Trigonal VSn2S2Se4 from first principles

This crystal was built from TiSn2S2Se4 (P-3m1; itself made from SnSe2 by substitution) by replacing Ti by V.

How was it computed?
Structure relaxed by rVV10 in our DFT code. Relaxed separately: r2SCAN+rVV10 (our DFT code).

Computing times, on virtual CPUs of a shared AMD EPYC server
Method | k-points | One run
rVV10 (our DFT code) | 9×9×2 | 52 s on 1 CPU
r2SCAN+rVV10 (our DFT code) | 9×9×2 | 37 s on 2 CPUs
TASK (VASP) | 9×9×2 | not given
HSEsol (our DFT code) | 5×5×1 | 51 s on 2 CPUs
HSE06 (our DFT code) | 9×9×2 | 83 s on 8 CPUs
PBEsol+DMFT (w2dynamics) | 10×10×2 | not given
One run is the wall time to compute the 9-atom cell from scratch, at fixed geometry with those k-points, plus any analysis of its bands, orbitals and charges, which differs between methods. DMFT's k-points and times are for primitive cells, which can have fewer atoms, and one run covers its bands and all the iterations of its loop.

A machine-learned potential finds that this structure, once disturbed, distorts and gains at least 11 meV per atom. The formation energy's elemental references include the S8 molecule. Bulk VSn2S2Se4 was computed with parallel spins. At its relaxed geometry under rVV10, the lower of two antiparallel starts ends within 15 meV per magnetic atom, so the true order is left open. The geometry comes from the rVV10 functional, which tends to make lattice constants too large, by up to about 3%.

Where are the atoms?
The crystal is trigonal (P-3m1). Its primitive cell in JSON:
{"lattice_angstrom": [[3.7408, 0.0, 0.0], [-1.8704, 3.2397, 0.0], [0.0, 0.0, 17.7609]], "species": ["S", "S", "V", "Se", "Se", "Se", "Se", "Sn", "Sn"], "fractional": [[0.6667, 0.3333, 0.2364], [0.3333, 0.6667, 0.7636], [0.0, 0.0, 0.0], [0.3333, 0.6667, 0.0803], [0.6667, 0.3333, 0.5854], [0.3333, 0.6667, 0.4146], [0.6667, 0.3333, 0.9197], [0.0, 0.0, 0.3209], [0.0, 0.0, 0.6791]]}

What does the calculation predict?
Method | Formation energy (eV/atom) | Spin moment per atom (μB) | Volume per atom (Å³) | Bulk modulus (GPa)
rVV10 | −0.427 | 0.12 | 23.92 | 37
r2SCAN+rVV10 | −0.582 | 0.12 | 23.41 | n/a

It has no band gap in rVV10, and the states at the Fermi level are mainly V d and Se p. Dynamical mean-field theory (PBEsol+DMFT in w2dynamics; U = 4.9 eV and J = 0.64 eV on V d; a static U of 3 eV on S p and 3 eV on Se p) describes the paramagnet at 600 K. Such results depend on U and J, and some true Mott insulators stay metals. The paramagnet is a metal whose quasiparticles are damped, so its mass enhancement is rough. It has a mass enhancement of 2.1 and unscreened d moments of up to 1.2 μB.

What is known of its stability?
At 0 K, rVV10 finds it unstable, with imaginary vibration at the zone centre (down to 54i cm⁻¹).